Crystal record: TiPdNiIn (F-43m)

This crystal was derived from TiPdNiAl (F-43m) by replacing Al by In.

We optimised the atoms and lattice with plane-wave r2SCAN in our DFT code, keeping the symmetry. We then ran RPA@r2SCAN (VASP) on the result. For comparison we relaxed it with the hybrid HSE06 (our DFT code) and PBEsol (our DFT code).

Computing times, on virtual CPUs of a shared AMD EPYC server
Method | k-points | One run
r2SCAN (our DFT code) | 10×10×10 | 31 s on 1 CPU
r2SCAN (VASP) | 10×10×10 | not given
PBEsol (our DFT code) | 10×10×10 | 30 s on 1 CPU
OFR2 (VASP) | 10×10×10 | not given
r2SCAN+rVV10 (our DFT code) | 10×10×10 | 22 s on 1 CPU
M06-SX (VASP) | 8×8×8 | not given
HSE06 (our DFT code) | 8×8×8 | 75 s on 4 CPUs
RPA@r2SCAN (VASP) | n/a | not given
One run is the wall time to compute the 4-atom cell from scratch, at fixed geometry with those k-points, plus any analysis of its bands, orbitals and charges, which differs between methods. M06-SX (VASP) takes its exact exchange from every second k-point along each axis. The RPA's time for a cell covers about twenty starts of its program, on the primitive cell and several k-meshes, which count as one run.

The properties listed below are for a state with no moment on Ni. The RPA's numerical error is about 5 meV per atom in a crystal with a clear gap and 15 in one without, or at times three times that, so it doesn't resolve smaller differences. Its formation energies count from magnetic elements whose own energies can be 0.1 to 0.2 eV per atom off. HSE06 tends to make a metal's bands too wide and its moments too large, so a GGA is often nearer to measurement. The density of states is a broadened average over interpolated bands, and can be 20% or more from the value at the Fermi level itself.

The crystal is cubic (F-43m). Its primitive cell in POSCAR format:
TiPdNiIn
1.0
0 3.1256 3.1256
3.1256 0 3.1256
3.1256 3.1256 0
In Ti Ni Pd
1 1 1 1
Direct
0.5 0.5 0.5
0 0 0
0.75 0.75 0.75
0.25 0.25 0.25

At 0 K, r2SCAN finds no imaginary vibration at the zone centre, though the machine-learned potential MACE-MPA-0 finds it unstable, with imaginary vibration in a supercell of 32 atoms (down to 32i cm⁻¹).

Property | r2SCAN | HSE06 | PBEsol | RPA@r2SCAN
Formation energy (eV/atom) | −0.464 | −0.522 | −0.461 | −0.475
Volume per atom (Å³) | 15.27 | 15.23 | 15.01 | n/a
Bulk modulus (GPa) | n/a | 159 | 163 | n/a
Density of states at E_F (states/eV per atom) | 0.82 | 0.63 | 0.86 | n/a
Shear modulus (GPa) | n/a | 38 | 34 | n/a
Debye temperature from elasticity (K) | n/a | 278 | 267 | n/a
Highest phonon at Γ (cm⁻¹) | 203 | 204 | 201 | n/a

It has no band gap in r2SCAN, and the states at the Fermi level are mainly Ti d and Ni d. It has none in M06-SX or HSE06 either.